Relaxed structures: TaNb3As2P2

Biaxial strain was applied to TaNb3As2P2 in the (001) plane. Positive strain is tensile. Indices refer to the conventional cell of the ordered crystal (Cm). The atoms and the rest of the lattice relaxed, so that the only stress is the imposed one.

TaNb3As2P2 (Cm), relaxed in r2SCAN (VASP):
{"group": "Cm", "cell": {"a": 12.096, "b": 3.377, "c": 6.819, "beta": 106.37}, "sites": [["As", "2a", 0.3327, 0, 0.9162], ["As", "2a", 0.3329, 0, 0.4166], ["Nb", "2a", 0.0042, 0.5, 0.2518], ["Nb", "2a", 0.0045, 0.5, 0.7525], ["Nb", "2a", 0.2452, 0.5, 0.1227], ["P", "2a", 0.0824, 0, 0.0413], ["P", "2a", 0.0833, 0, 0.5416], ["Ta", "2a", 0.2453, 0.5, 0.6225]]}

TaNb3As2P2 (Cm), -2% biaxial strain in the (001) plane, relaxed in r2SCAN (VASP):
{"group": "Cm", "cell": {"a": 11.853, "b": 3.309, "c": 6.934, "beta": 106.22}, "sites": [["As", "2a", 0.167, 0.5, 0.5828], ["As", "2a", 0.1672, 0.5, 0.083], ["Nb", "2a", 0.2535, 0, 0.8748], ["Nb", "2a", 0.4959, 0, 0.2485], ["Nb", "2a", 0.496, 0, 0.7492], ["P", "2a", 0.4179, 0.5, 0.4606], ["P", "2a", 0.4186, 0.5, 0.9609], ["Ta", "2a", 0.2534, 0, 0.3749]]}

TaNb3As2P2 (Cm), -2% biaxial strain in the (001) plane, relaxed in PBEsol (GPAW):
{"group": "Cm", "cell": {"a": 11.709, "b": 3.292, "c": 6.91, "beta": 106.41}, "sites": [["As", "2a", 0.167, 0.5, 0.5833], ["As", "2a", 0.1672, 0.5, 0.0824], ["Nb", "2a", 0.253, 0, 0.8746], ["Nb", "2a", 0.4956, 0, 0.749], ["Nb", "2a", 0.4956, 0, 0.2483], ["P", "2a", 0.419, 0.5, 0.4612], ["P", "2a", 0.4192, 0.5, 0.9614], ["Ta", "2a", 0.2529, 0, 0.3746]]}

TaNb3As2P2 (Cm), -1% biaxial strain in the (001) plane, relaxed in r2SCAN (VASP):
{"group": "Cm", "cell": {"a": 11.974, "b": 3.343, "c": 6.875, "beta": 106.29}, "sites": [["As", "2a", 0.167, 0.5, 0.5831], ["As", "2a", 0.1672, 0.5, 0.0834], ["Nb", "2a", 0.2542, 0, 0.8761], ["Nb", "2a", 0.4957, 0, 0.248], ["Nb", "2a", 0.4959, 0, 0.7487], ["P", "2a", 0.4173, 0.5, 0.4595], ["P", "2a", 0.4181, 0.5, 0.9598], ["Ta", "2a", 0.2541, 0, 0.3762]]}

TaNb3As2P2 (Cm), -1% biaxial strain in the (001) plane, relaxed in PBEsol (GPAW):
{"group": "Cm", "cell": {"a": 11.828, "b": 3.325, "c": 6.848, "beta": 106.45}, "sites": [["As", "2a", 0.1671, 0.5, 0.5836], ["As", "2a", 0.1672, 0.5, 0.0828], ["Nb", "2a", 0.2537, 0, 0.8759], ["Nb", "2a", 0.4955, 0, 0.7485], ["Nb", "2a", 0.4955, 0, 0.2479], ["P", "2a", 0.4183, 0.5, 0.46], ["P", "2a", 0.4185, 0.5, 0.9602], ["Ta", "2a", 0.2537, 0, 0.3759]]}

TaNb3As2P2 (Cm), +1% biaxial strain in the (001) plane, relaxed in r2SCAN (VASP):
{"group": "Cm", "cell": {"a": 12.217, "b": 3.41, "c": 6.766, "beta": 106.47}, "sites": [["As", "2a", 0.3327, 0, 0.9158], ["As", "2a", 0.3329, 0, 0.4164], ["Nb", "2a", 0.0044, 0.5, 0.2524], ["Nb", "2a", 0.0047, 0.5, 0.7532], ["Nb", "2a", 0.2446, 0.5, 0.1214], ["P", "2a", 0.0829, 0, 0.0423], ["P", "2a", 0.0838, 0, 0.5426], ["Ta", "2a", 0.2446, 0.5, 0.6212]]}

TaNb3As2P2 (Cm), +1% biaxial strain in the (001) plane, relaxed in PBEsol (GPAW):
{"group": "Cm", "cell": {"a": 12.067, "b": 3.393, "c": 6.731, "beta": 106.56}, "sites": [["As", "2a", 0.3327, 0, 0.9163], ["As", "2a", 0.3328, 0, 0.4158], ["Nb", "2a", 0.0048, 0.5, 0.2526], ["Nb", "2a", 0.0049, 0.5, 0.7532], ["Nb", "2a", 0.2449, 0.5, 0.1216], ["P", "2a", 0.0827, 0, 0.0422], ["P", "2a", 0.083, 0, 0.5423], ["Ta", "2a", 0.2448, 0.5, 0.6214]]}

TaNb3As2P2 (Cm), +2% biaxial strain in the (001) plane, relaxed in r2SCAN (VASP):
{"group": "Cm", "cell": {"a": 12.338, "b": 3.444, "c": 6.714, "beta": 106.58}, "sites": [["As", "2a", 0.3326, 0, 0.9155], ["As", "2a", 0.3328, 0, 0.4161], ["Nb", "2a", 0.0047, 0.5, 0.2531], ["Nb", "2a", 0.005, 0.5, 0.7539], ["Nb", "2a", 0.244, 0.5, 0.1202], ["P", "2a", 0.0833, 0, 0.0432], ["P", "2a", 0.0842, 0, 0.5435], ["Ta", "2a", 0.244, 0.5, 0.6198]]}

TaNb3As2P2 (Cm), +2% biaxial strain in the (001) plane, relaxed in PBEsol (GPAW):
{"group": "Cm", "cell": {"a": 12.187, "b": 3.426, "c": 6.675, "beta": 106.64}, "sites": [["As", "2a", 0.3326, 0, 0.9159], ["As", "2a", 0.3328, 0, 0.4155], ["Nb", "2a", 0.005, 0.5, 0.2532], ["Nb", "2a", 0.0052, 0.5, 0.7538], ["Nb", "2a", 0.2442, 0.5, 0.1203], ["P", "2a", 0.0832, 0, 0.0433], ["P", "2a", 0.0835, 0, 0.5434], ["Ta", "2a", 0.2441, 0.5, 0.6199]]}

TaNb3As2P2 (Cm), +2% biaxial strain in the (001) plane, other dimensions held, relaxed in r2SCAN (VASP):
{"group": "Cm", "cell": {"a": 12.337, "b": 3.444, "c": 6.831, "beta": 106.69}, "sites": [["As", "2a", 0.3325, 0, 0.9155], ["As", "2a", 0.3327, 0, 0.4163], ["Nb", "2a", 0.0045, 0.5, 0.2527], ["Nb", "2a", 0.0048, 0.5, 0.7536], ["Nb", "2a", 0.2445, 0.5, 0.1209], ["P", "2a", 0.0829, 0, 0.0427], ["P", "2a", 0.084, 0, 0.543], ["Ta", "2a", 0.2445, 0.5, 0.6206]]}

TaNb3As2P2 (Cm), +2% biaxial strain in the (001) plane, other dimensions held, relaxed in PBEsol (GPAW):
{"group": "Cm", "cell": {"a": 12.187, "b": 3.426, "c": 6.799, "beta": 106.82}, "sites": [["As", "2a", 0.3325, 0, 0.9159], ["As", "2a", 0.3327, 0, 0.4157], ["Nb", "2a", 0.0049, 0.5, 0.2529], ["Nb", "2a", 0.005, 0.5, 0.7536], ["Nb", "2a", 0.2448, 0.5, 0.121], ["P", "2a", 0.0827, 0, 0.0427], ["P", "2a", 0.0832, 0, 0.5428], ["Ta", "2a", 0.2447, 0.5, 0.6207]]}
